Ti2CrN (R3m)

This crystal was built from Ti2InN (R3m) by replacing In by Cr.

Method
VASP relaxed the cell in r2SCAN, with PBE PAW potentials (N, Ti_sv, Cr), a 520 eV cutoff, Gaussian smearing of 0.1 eV. A copy was also relaxed with PBEsol (VASP) and the machine-learned potential MACE-MPA-0.

Computing times, on virtual CPUs of a shared Intel Xeon server
Method | k-points | One run
r2SCAN (VASP) | 13×13×13 | 6.4 min on 4 CPUs
PBEsol (VASP) | 13×13×13 | 3.9 min on 2 CPUs
RPA@PBEsol (VASP) | n/a | 70 min on 16 CPUs
MACE-MPA-0 | n/a | under 1 s on 1 CPU
One run is the wall time to compute the 4-atom cell from scratch, at fixed geometry with those k-points, plus any analysis of its bands, orbitals and charges, which differs between methods. The RPA's time for a cell covers about twenty starts of its program, on the primitive cell and several k-meshes, which count as one run.

A machine-learned potential finds that this structure, once disturbed, distorts and gains at least 62 meV per atom. r2SCAN tends to overstate a metal's moments. The density of states is a broadened average over interpolated bands, and can be 20% or more from the value at the Fermi level itself. Bulk Ti2CrN was computed with parallel spins. At its relaxed geometry under PBEsol, the lower of two antiparallel starts ends within 15 meV per magnetic atom, so the true order is left open. That test may not hold for r2SCAN, which finds much larger moments.

Properties
Method | Formation energy (eV/atom) | Spin moment per atom (μB) | Volume per atom (Å³) | Density of states at E_F (states/eV per atom)
r2SCAN | −0.865 | 0.67 | 13.01 | 0.77
PBEsol | −0.806 | 0.53 | 12.17 | 0.84
MACE-MPA-0 | −0.735 | n/a | 12.37 | n/a

It has no band gap in r2SCAN, and the states at the Fermi level are mainly Ti d and Cr d. The hybrid HSE06 in the program VASP has no result, as it failed a test of convergence.

Stability
At 0 K, MACE-MPA-0 finds it unstable against strain. The RPA's numerical error is about 5 meV per atom in a crystal with a clear gap and 15 in one without (40 in a magnetic metal), or at times three times that, so it doesn't resolve smaller differences. Its formation energies count from magnetic elements whose own energies can be 0.1 to 0.2 eV per atom off. In RPA@PBEsol (VASP), at the r2SCAN geometry and so with some strain energy, this crystal's formation energy from the elements is −0.721 eV/atom.

Structure
{"space_group": "R3m (No. 160, hexagonal axes)", "abc_angstrom": [2.958, 2.958, 20.609], "angles": [90, 90, 120], "sites": [["N", "3a", 0, 0, 0.3853], ["Ti", "3a", 0, 0, 0.9949], ["Ti", "3a", 0, 0, 0.7773], ["Cr", "3a", 0, 0, 0.5528]]}